Relaxed structures: CeNi4Si

Biaxial strain was applied to CeNi4Si in the (001) plane. Positive strain is tensile. Indices refer to the conventional cell of the ordered crystal (Cmmm). The atoms and the rest of the lattice relaxed, so that the only stress is the imposed one.

CeNi4Si (Cmmm), relaxed in PBE (VASP):
{"group": "Cmmm", "cell": {"a": 5.08, "b": 8.156, "c": 4.026}, "sites": [["Ce", "2a", 0, 0, 0], ["Ni", "4f", 0.25, 0.25, 0.5], ["Ni", "4i", 0, 0.3391, 0], ["Si", "2c", 0, 0.5, 0.5]]}

CeNi4Si (Cmmm), -1.5% biaxial strain in the (001) plane, relaxed in PBE (VASP):
{"group": "Cmmm", "cell": {"a": 5.003, "b": 8.034, "c": 4.077}, "sites": [["Ce", "2a", 0, 0, 0], ["Ni", "4f", 0.25, 0.25, 0.5], ["Ni", "4i", 0, 0.3375, 0], ["Si", "2c", 0, 0.5, 0.5]]}

CeNi4Si (Cmmm), -0.75% biaxial strain in the (001) plane, relaxed in PBE (VASP):
{"group": "Cmmm", "cell": {"a": 5.042, "b": 8.095, "c": 4.051}, "sites": [["Ce", "2a", 0, 0, 0], ["Ni", "4f", 0.25, 0.25, 0.5], ["Ni", "4i", 0, 0.3383, 0], ["Si", "2c", 0, 0.5, 0.5]]}

CeNi4Si (Cmmm), +0.75% biaxial strain in the (001) plane, relaxed in PBE (VASP):
{"group": "Cmmm", "cell": {"a": 5.118, "b": 8.217, "c": 4.001}, "sites": [["Ce", "2a", 0, 0, 0], ["Ni", "4f", 0.25, 0.25, 0.5], ["Ni", "4i", 0, 0.3399, 0], ["Si", "2c", 0, 0.5, 0.5]]}

CeNi4Si (Cmmm), +1.5% biaxial strain in the (001) plane, relaxed in PBE (VASP):
{"group": "Cmmm", "cell": {"a": 5.156, "b": 8.279, "c": 3.976}, "sites": [["Ce", "2a", 0, 0, 0], ["Ni", "4f", 0.25, 0.25, 0.5], ["Ni", "4i", 0, 0.3408, 0], ["Si", "2c", 0, 0.5, 0.5]]}

CeNi4Si (Cmmm), +1.5% biaxial strain in the (001) plane, other dimensions held, relaxed in PBE (VASP):
{"group": "Cmmm", "cell": {"a": 5.156, "b": 8.279, "c": 4.026}, "sites": [["Ce", "2a", 0, 0, 0], ["Ni", "4f", 0.25, 0.25, 0.5], ["Ni", "4i", 0, 0.3406, 0], ["Si", "2c", 0, 0.5, 0.5]]}
